Relaxed structures: MnAu2

Biaxial strain was applied to MnAu2 in the (001) plane. Positive strain is tensile. The atoms and the rest of the lattice relaxed, so that the only stress is the imposed one.

MnAu2 (I4/mmm), spin-polarized, relaxed in optB86b-vdW (VASP):
{"group": "I4/mmm", "cell": {"a": 3.358, "c": 8.728}, "sites": [["Au", "4e", 0, 0, 0.3398], ["Mn", "2a", 0, 0, 0]]}

MnAu2 (I4/mmm), spin-polarized, relaxed in rSCAN (VASP):
{"group": "I4/mmm", "cell": {"a": 3.382, "c": 8.782}, "sites": [["Au", "4e", 0, 0, 0.3398], ["Mn", "2a", 0, 0, 0]]}

MnAu2 (I4/mmm), spin-polarized, relaxed in vdW-DF-cx (SIESTA):
{"group": "I4/mmm", "cell": {"a": 3.309, "c": 8.851}, "sites": [["Au", "4e", 0, 0, 0.34], ["Mn", "2a", 0, 0, 0]]}

MnAu2 (I4/mmm), +0.8% biaxial strain in the (001) plane, spin-polarized, relaxed in PBEsol (ABINIT):
{"group": "I4/mmm", "cell": {"a": 3.366, "c": 8.562}, "sites": [["Au", "4e", 0, 0, 0.3386], ["Mn", "2a", 0, 0, 0]]}

MnAu2 (I4/mmm), +0.8% biaxial strain in the (001) plane, spin-polarized, relaxed in optB86b-vdW (VASP):
{"group": "I4/mmm", "cell": {"a": 3.385, "c": 8.641}, "sites": [["Au", "4e", 0, 0, 0.339], ["Mn", "2a", 0, 0, 0]]}

MnAu2 (I4/mmm), +0.8% biaxial strain in the (001) plane, spin-polarized, relaxed in rSCAN (VASP):
{"group": "I4/mmm", "cell": {"a": 3.408, "c": 8.696}, "sites": [["Au", "4e", 0, 0, 0.3391], ["Mn", "2a", 0, 0, 0]]}

MnAu2 (I4/mmm), +0.8% biaxial strain in the (001) plane, spin-polarized, relaxed in vdW-DF-cx (SIESTA):
{"group": "I4/mmm", "cell": {"a": 3.336, "c": 8.767}, "sites": [["Au", "4e", 0, 0, 0.3394], ["Mn", "2a", 0, 0, 0]]}

MnAu2 (I4/mmm), +1.6% biaxial strain in the (001) plane, spin-polarized, relaxed in PBEsol (ABINIT):
{"group": "I4/mmm", "cell": {"a": 3.392, "c": 8.486}, "sites": [["Au", "4e", 0, 0, 0.3378], ["Mn", "2a", 0, 0, 0]]}

MnAu2 (I4/mmm), +1.6% biaxial strain in the (001) plane, spin-polarized, relaxed in optB86b-vdW (VASP):
{"group": "I4/mmm", "cell": {"a": 3.412, "c": 8.556}, "sites": [["Au", "4e", 0, 0, 0.3383], ["Mn", "2a", 0, 0, 0]]}

MnAu2 (I4/mmm), +1.6% biaxial strain in the (001) plane, spin-polarized, relaxed in rSCAN (VASP):
{"group": "I4/mmm", "cell": {"a": 3.435, "c": 8.632}, "sites": [["Au", "4e", 0, 0, 0.3385], ["Mn", "2a", 0, 0, 0]]}

MnAu2 (I4/mmm), +1.6% biaxial strain in the (001) plane, spin-polarized, relaxed in vdW-DF-cx (SIESTA):
{"group": "I4/mmm", "cell": {"a": 3.362, "c": 8.688}, "sites": [["Au", "4e", 0, 0, 0.3387], ["Mn", "2a", 0, 0, 0]]}

MnAu2 (I4/mmm), +2.4% biaxial strain in the (001) plane, spin-polarized, relaxed in PBEsol (ABINIT):
{"group": "I4/mmm", "cell": {"a": 3.419, "c": 8.424}, "sites": [["Au", "4e", 0, 0, 0.3372], ["Mn", "2a", 0, 0, 0]]}

MnAu2 (I4/mmm), +2.4% biaxial strain in the (001) plane, spin-polarized, relaxed in optB86b-vdW (VASP):
{"group": "I4/mmm", "cell": {"a": 3.439, "c": 8.49}, "sites": [["Au", "4e", 0, 0, 0.3376], ["Mn", "2a", 0, 0, 0]]}

MnAu2 (I4/mmm), +2.4% biaxial strain in the (001) plane, spin-polarized, relaxed in rSCAN (VASP):
{"group": "I4/mmm", "cell": {"a": 3.462, "c": 8.561}, "sites": [["Au", "4e", 0, 0, 0.3378], ["Mn", "2a", 0, 0, 0]]}

MnAu2 (I4/mmm), +2.4% biaxial strain in the (001) plane, spin-polarized, relaxed in vdW-DF-cx (SIESTA):
{"group": "I4/mmm", "cell": {"a": 3.389, "c": 8.612}, "sites": [["Au", "4e", 0, 0, 0.3381], ["Mn", "2a", 0, 0, 0]]}

MnAu2 (I4/mmm), +2.4% biaxial strain in the (001) plane, other dimensions held, spin-polarized, relaxed in PBEsol (ABINIT):
{"group": "I4/mmm", "cell": {"a": 3.419, "c": 8.651}, "sites": [["Au", "4e", 0, 0, 0.3386], ["Mn", "2a", 0, 0, 0]]}

MnAu2 (I4/mmm), +2.4% biaxial strain in the (001) plane, other dimensions held, spin-polarized, relaxed in optB86b-vdW (VASP):
{"group": "I4/mmm", "cell": {"a": 3.439, "c": 8.728}, "sites": [["Au", "4e", 0, 0, 0.3391], ["Mn", "2a", 0, 0, 0]]}

MnAu2 (I4/mmm), +2.4% biaxial strain in the (001) plane, other dimensions held, spin-polarized, relaxed in rSCAN (VASP):
{"group": "I4/mmm", "cell": {"a": 3.462, "c": 8.783}, "sites": [["Au", "4e", 0, 0, 0.3391], ["Mn", "2a", 0, 0, 0]]}

MnAu2 (I4/mmm), +2.4% biaxial strain in the (001) plane, other dimensions held, spin-polarized, relaxed in vdW-DF-cx (SIESTA):
{"group": "I4/mmm", "cell": {"a": 3.389, "c": 8.848}, "sites": [["Au", "4e", 0, 0, 0.3393], ["Mn", "2a", 0, 0, 0]]}
